Relaxed structures: Zr2GeC

In Zr2GeC, every Ge atom was replaced by Al, Si, In or Sn. Each began in the structure of Zr2GeC, and the atoms and the lattice relaxed within its symmetry.

Zr2GeC (P63/mmc), relaxed in AM05 (VASP):
{"group": "P6_3/mmc", "cell": {"a": 3.295, "c": 13.694}, "sites": [["C", "2a", 0, 0, 0], ["Ge", "2c", "1/3", "2/3", 0.25], ["Zr", "4f", "1/3", "2/3", 0.5927]]}

Zr2GeC (P63/mmc), relaxed in SG4 (VASP):
{"group": "P6_3/mmc", "cell": {"a": 3.296, "c": 13.695}, "sites": [["C", "2a", 0, 0, 0], ["Ge", "2c", "1/3", "2/3", 0.25], ["Zr", "4f", "1/3", "2/3", 0.5927]]}

Zr2GeC (P63/mmc), relaxed in LDA (CP2K):
{"group": "P6_3/mmc", "cell": {"a": 3.28, "c": 13.552}, "sites": [["C", "2a", 0, 0, 0], ["Ge", "2c", "1/3", "2/3", 0.25], ["Zr", "4f", "1/3", "2/3", 0.593]]}

Zr2AlC (P63/mmc), relaxed in r2SCAN (our DFT code):
{"group": "P6_3/mmc", "cell": {"a": 3.319, "c": 14.583}, "sites": [["Al", "2c", "1/3", "2/3", 0.25], ["C", "2a", 0, 0, 0], ["Zr", "4f", "1/3", "2/3", 0.5868]]}

Zr2AlC (P63/mmc), relaxed in SG4 (VASP):
{"group": "P6_3/mmc", "cell": {"a": 3.288, "c": 14.524}, "sites": [["Al", "2c", "1/3", "2/3", 0.25], ["C", "2a", 0, 0, 0], ["Zr", "4f", "1/3", "2/3", 0.5863]]}

Zr2AlC (P63/mmc), relaxed in r2SCAN+SOC (our DFT code):
{"group": "P6_3/mmc", "cell": {"a": 3.319, "c": 14.584}, "sites": [["Al", "2c", "1/3", "2/3", 0.25], ["C", "2a", 0, 0, 0], ["Zr", "4f", "1/3", "2/3", 0.5868]]}

Zr2AlC (P63/mmc), relaxed in HSE06 (our DFT code):
{"group": "P6_3/mmc", "cell": {"a": 3.307, "c": 14.55}, "sites": [["Al", "2c", "1/3", "2/3", 0.25], ["C", "2a", 0, 0, 0], ["Zr", "4f", "1/3", "2/3", 0.5863]]}

Zr2SiC (P63/mmc), relaxed in SG4 (VASP):
{"group": "P6_3/mmc", "cell": {"a": 3.279, "c": 13.537}, "sites": [["C", "2a", 0, 0, 0], ["Si", "2c", "1/3", "2/3", 0.25], ["Zr", "4f", "1/3", "2/3", 0.5948]]}

Zr2InC (P63/mmc), relaxed in r2SCAN (our DFT code):
{"group": "P6_3/mmc", "cell": {"a": 3.363, "c": 15.04}, "sites": [["C", "2a", 0, 0, 0], ["In", "2c", "1/3", "2/3", 0.25], ["Zr", "4f", "1/3", "2/3", 0.5822]]}

Zr2InC (P63/mmc), relaxed in SG4 (VASP):
{"group": "P6_3/mmc", "cell": {"a": 3.328, "c": 14.955}, "sites": [["C", "2a", 0, 0, 0], ["In", "2c", "1/3", "2/3", 0.25], ["Zr", "4f", "1/3", "2/3", 0.5822]]}

Zr2InC (P63/mmc), relaxed in r2SCAN+SOC (our DFT code):
{"group": "P6_3/mmc", "cell": {"a": 3.363, "c": 15.032}, "sites": [["C", "2a", 0, 0, 0], ["In", "2c", "1/3", "2/3", 0.25], ["Zr", "4f", "1/3", "2/3", 0.5823]]}

Zr2InC (P63/mmc), relaxed in HSE06 (our DFT code):
{"group": "P6_3/mmc", "cell": {"a": 3.349, "c": 15.027}, "sites": [["C", "2a", 0, 0, 0], ["In", "2c", "1/3", "2/3", 0.25], ["Zr", "4f", "1/3", "2/3", 0.5818]]}

Zr2SnC (P63/mmc), relaxed in r2SCAN (our DFT code):
{"group": "P6_3/mmc", "cell": {"a": 3.378, "c": 14.631}, "sites": [["C", "2a", 0, 0, 0], ["Sn", "2c", "1/3", "2/3", 0.25], ["Zr", "4f", "1/3", "2/3", 0.5851]]}

Zr2SnC (P63/mmc), relaxed in AM05 (VASP):
{"group": "P6_3/mmc", "cell": {"a": 3.334, "c": 14.588}, "sites": [["C", "2a", 0, 0, 0], ["Sn", "2c", "1/3", "2/3", 0.25], ["Zr", "4f", "1/3", "2/3", 0.5852]]}

Zr2SnC (P63/mmc), relaxed in SG4 (VASP):
{"group": "P6_3/mmc", "cell": {"a": 3.334, "c": 14.598}, "sites": [["C", "2a", 0, 0, 0], ["Sn", "2c", "1/3", "2/3", 0.25], ["Zr", "4f", "1/3", "2/3", 0.5853]]}

Zr2SnC (P63/mmc), relaxed in r2SCAN+SOC (our DFT code):
{"group": "P6_3/mmc", "cell": {"a": 3.379, "c": 14.627}, "sites": [["C", "2a", 0, 0, 0], ["Sn", "2c", "1/3", "2/3", 0.25], ["Zr", "4f", "1/3", "2/3", 0.5852]]}

Zr2SnC (P63/mmc), relaxed in HSE06 (our DFT code):
{"group": "P6_3/mmc", "cell": {"a": 3.363, "c": 14.581}, "sites": [["C", "2a", 0, 0, 0], ["Sn", "2c", "1/3", "2/3", 0.25], ["Zr", "4f", "1/3", "2/3", 0.5848]]}

Zr2SnC (P63/mmc), relaxed in LDA (CP2K):
{"group": "P6_3/mmc", "cell": {"a": 3.317, "c": 14.426}, "sites": [["C", "2a", 0, 0, 0], ["Sn", "2c", "1/3", "2/3", 0.25], ["Zr", "4f", "1/3", "2/3", 0.5856]]}

Zr2SnC (P63/mmc), held on the lattice of Zr2GeC, relaxed in r2SCAN (our DFT code):
{"group": "P6_3/mmc", "cell": {"a": 3.342, "c": 13.694}, "sites": [["C", "2a", 0, 0, 0], ["Sn", "2c", "1/3", "2/3", 0.25], ["Zr", "4f", "1/3", "2/3", 0.5879]]}

Zr2SnC (P63/mmc), held on the lattice of Zr2GeC, relaxed in PBEsol (our DFT code):
{"group": "P6_3/mmc", "cell": {"a": 3.301, "c": 13.677}, "sites": [["C", "2a", 0, 0, 0], ["Sn", "2c", "1/3", "2/3", 0.25], ["Zr", "4f", "1/3", "2/3", 0.5879]]}

Zr2SnC (P63/mmc), held on the lattice of Zr2GeC, relaxed in SG4 (VASP):
{"group": "P6_3/mmc", "cell": {"a": 3.296, "c": 13.695}, "sites": [["C", "2a", 0, 0, 0], ["Sn", "2c", "1/3", "2/3", 0.25], ["Zr", "4f", "1/3", "2/3", 0.5878]]}

Zr2SnC (P63/mmc), held on the lattice of Zr2GeC, relaxed in r2SCAN+SOC (our DFT code):
{"group": "P6_3/mmc", "cell": {"a": 3.342, "c": 13.691}, "sites": [["C", "2a", 0, 0, 0], ["Sn", "2c", "1/3", "2/3", 0.25], ["Zr", "4f", "1/3", "2/3", 0.5879]]}

Zr2SnC (P63/mmc), held on the lattice of Zr2GeC, relaxed in HSE06 (our DFT code):
{"group": "P6_3/mmc", "cell": {"a": 3.316, "c": 13.758}, "sites": [["C", "2a", 0, 0, 0], ["Sn", "2c", "1/3", "2/3", 0.25], ["Zr", "4f", "1/3", "2/3", 0.5873]]}
